Crystal record: Zn2CrAl3O8 (R-3m)

The starting structure is a calculated one, made by putting other elements into a structure from the Materials Project or the Crystallography Open Database and relaxing it with the learned potential PET-OMat.

VASP relaxed the cell in r2SCAN, with PBE PAW potentials (O, Al, Cr, Zn), a 520 eV cutoff, Gaussian smearing of 0.1 eV. That geometry also served for the hybrid HSE06 (VASP). A copy was also relaxed with PBEsol (VASP).

Computing times, on virtual CPUs of a shared Intel Xeon server
Method | k-points | One run
r2SCAN (VASP) | 7×7×7 | not given
r2SCAN (GPAW) | 7×7×7 | 6 min on 8 CPUs
PBEsol (VASP) | 7×7×7 | not given
MS-B86bl (VASP) | 7×7×7 | not given
revTPSS (VASP) | 7×7×7 | not given
HSE06 (VASP) | 3×3×3 | not given
M06-SX (VASP) | 3×3×3 | not given
PBEsol+DMFT (w2dynamics) | 8×8×8 | not given
One run is the wall time to compute the 14-atom cell from scratch, at fixed geometry with those k-points, plus any analysis of its bands, orbitals and charges, which differs between methods. Semilocal runs correct the energies, forces and stresses of HSE06 (VASP) and M06-SX (VASP) for a coarse k-mesh, and a single run's time leaves them out. DMFT's k-points and times are for primitive cells, which can have fewer atoms, and one run covers its bands and all the iterations of its loop.

The HSE06 k-mesh is coarse, which can put its gap about 0.05 eV off. The spins were started parallel, and another order may lie lower.

data_Zn2CrAl3O8
_symmetry_space_group_name_H-M 'R-3m'
_symmetry_Int_Tables_number 166
_cell_length_a 5.731
_cell_length_b 5.731
_cell_length_c 14.263
_cell_angle_alpha 90
_cell_angle_beta 90
_cell_angle_gamma 120
loop_
_atom_site_label
_atom_site_fract_x
_atom_site_fract_y
_atom_site_fract_z
O1 0 0 0.2361
O2 0.1505 0.301 0.0919
Al1 0 0.5 0.5
Cr1 0 0 0
Zn1 0 0 0.3739

At 0 K, the machine-learned potential PET-OMat-S finds no imaginary vibration at the zone centre.

Property | r2SCAN | HSE06 | PBEsol
Band gap (eV) | 3.12 | 5.17 | 2.03
Formation energy (eV/atom) | −2.780 | n/a | −2.530
Spin moment per atom (μB) | 0.21 | 0.21 | 0.21
Volume per atom (Å³) | 9.66 | n/a | 9.66
Harmonic-mean electron mass (m_e) | 1.107 | n/a | 1.037

In r2SCAN the valence edge is mainly Cr d; the conduction edge is mainly Cr d. All-electron PBEsol+U in the program FLEUR disagrees on the harmonic-mean electron mass, giving 0.355 m_e. Dynamical mean-field theory (PBEsol+DMFT in w2dynamics; U = 5.7 eV and J = 0.7 eV on Cr d; a static U of 8 eV on O p) describes the paramagnet at 600 K. Such results depend on U and J. The paramagnet is an insulator, but the Monte Carlo doesn't settle the size of its gap. It has unscreened d moments of up to 2.9 μB.